Relaxed structures: MnFeNi2

Biaxial strain was applied to MnFeNi2 in the (100) plane. Positive strain is tensile. Indices refer to the conventional cell of the ordered crystal (Imm2). On the tetragonal axes of the simpler crystal in which Mn and Fe aren't told apart, (100) is of the type {100}. The atoms and the rest of the lattice relaxed, so that the only stress is the imposed one.

MnFeNi2 (Imm2), -1% biaxial strain in the (100) plane, spin-polarized, relaxed in PBEsol (VASP):
{"group": "Imm2", "cell": {"a": 3.453, "b": 3.519, "c": 6.925}, "sites": [["Fe", "2a", 0, 0, 0.0024], ["Mn", "2b", 0, 0.5, 0.2479], ["Ni", "2a", 0, 0, 0.5], ["Ni", "2b", 0, 0.5, 0.7497]]}

MnFeNi2 (Imm2), -0.5% biaxial strain in the (100) plane, spin-polarized, relaxed in PBEsol (VASP):
{"group": "Imm2", "cell": {"a": 3.47, "b": 3.502, "c": 6.96}, "sites": [["Fe", "2a", 0, 0, 0.0026], ["Mn", "2b", 0, 0.5, 0.2477], ["Ni", "2a", 0, 0, 0.5], ["Ni", "2b", 0, 0.5, 0.7498]]}

MnFeNi2 (Imm2), +0.5% biaxial strain in the (100) plane, spin-polarized, relaxed in PBEsol (VASP):
{"group": "Imm2", "cell": {"a": 3.469, "b": 3.505, "c": 7.03}, "sites": [["Fe", "2a", 0, 0, 0.9972], ["Mn", "2b", 0, 0.5, 0.2527], ["Ni", "2a", 0, 0, 0.5002], ["Ni", "2b", 0, 0.5, 0.75]]}

MnFeNi2 (Imm2), +1% biaxial strain in the (100) plane, spin-polarized, relaxed in PBEsol (VASP):
{"group": "Imm2", "cell": {"a": 3.453, "b": 3.522, "c": 7.065}, "sites": [["Fe", "2a", 0, 0, 0.997], ["Mn", "2b", 0, 0.5, 0.2529], ["Ni", "2a", 0, 0, 0.5003], ["Ni", "2b", 0, 0.5, 0.7498]]}

MnFeNi2 (Imm2), +1% biaxial strain in the (100) plane, other dimensions held, spin-polarized, relaxed in PBEsol (VASP):
{"group": "Imm2", "cell": {"a": 3.486, "b": 3.522, "c": 7.065}, "sites": [["Fe", "2a", 0, 0, 0.9971], ["Mn", "2b", 0, 0.5, 0.2528], ["Ni", "2a", 0, 0, 0.5001], ["Ni", "2b", 0, 0.5, 0.75]]}
